Relaxed structures: NiCuZn2

One point defect at a time was put into NiCuZn2: Ni vacancy; Cu-on-Ni antisite; Zn vacancy. The perfect cell has 32 atoms. Its lattice was held, and the atoms relaxed.

A neutral Ni vacancy in NiCuZn2 (Pmmm), 32-atom cell, relaxed in PBEsol:
{"group": "Fmmm", "cell": {"a": 10.552, "b": 10.584, "c": 13.617}, "sites": [["Cu", "8c", 0, 0.25, 0.25], ["Cu", "8e", 0.25, 0.25, 0], ["Cu", "8f", 0.25, 0.25, 0.25], ["Cu", "8h", 0, 0.2461, 0], ["Ni", "4a", 0, 0, 0], ["Ni", "8d", 0.25, 0, 0.25], ["Ni", "8g", 0.2449, 0, 0], ["Ni", "8i", 0, 0, 0.252], ["Zn", "32p", 0.1237, 0.1201, 0.3781], ["Zn", "32p", 0.1248, 0.1218, 0.1257]]}

A neutral Cu-on-Ni antisite in NiCuZn2 (Pmmm), 32-atom cell, relaxed in PBEsol:
{"group": "Fmmm", "cell": {"a": 10.552, "b": 10.584, "c": 13.617}, "sites": [["Cu", "4b", 0, 0, 0.5], ["Cu", "8c", 0, 0.25, 0.25], ["Cu", "8e", 0.25, 0.25, 0], ["Cu", "8f", 0.25, 0.25, 0.25], ["Cu", "8h", 0, 0.2494, 0.5], ["Ni", "4a", 0, 0, 0], ["Ni", "8d", 0.25, 0, 0.25], ["Ni", "8g", 0.2482, 0, 0.5], ["Ni", "8i", 0, 0, 0.2497], ["Zn", "32p", 0.1249, 0.1215, 0.1245], ["Zn", "32p", 0.126, 0.1226, 0.3733]]}

A neutral Zn vacancy in NiCuZn2 (Pmmm), 32-atom cell, relaxed in PBEsol:
{"group": "Fmm2", "cell": {"a": 10.552, "b": 13.617, "c": 10.584}, "sites": [["Cu", "16e", 0.1227, 0.1232, 0.9973], ["Cu", "16e", 0.1248, 0.1229, 0.5004], ["Ni", "16e", 0.1246, 0.1268, 0.7502], ["Ni", "16e", 0.1249, 0.1239, 0.2503], ["Zn", "4a", 0, 0, 0.1253], ["Zn", "4a", 0, 0, 0.3716], ["Zn", "4a", 0, 0, 0.643], ["Zn", "8b", 0.25, 0.25, 0.1277], ["Zn", "8b", 0.25, 0.25, 0.3725], ["Zn", "8c", 0, 0.2489, 0.1275], ["Zn", "8c", 0, 0.2498, 0.372], ["Zn", "8d", 0.2422, 0, 0.8703], ["Zn", "8d", 0.2499, 0, 0.6281]]}
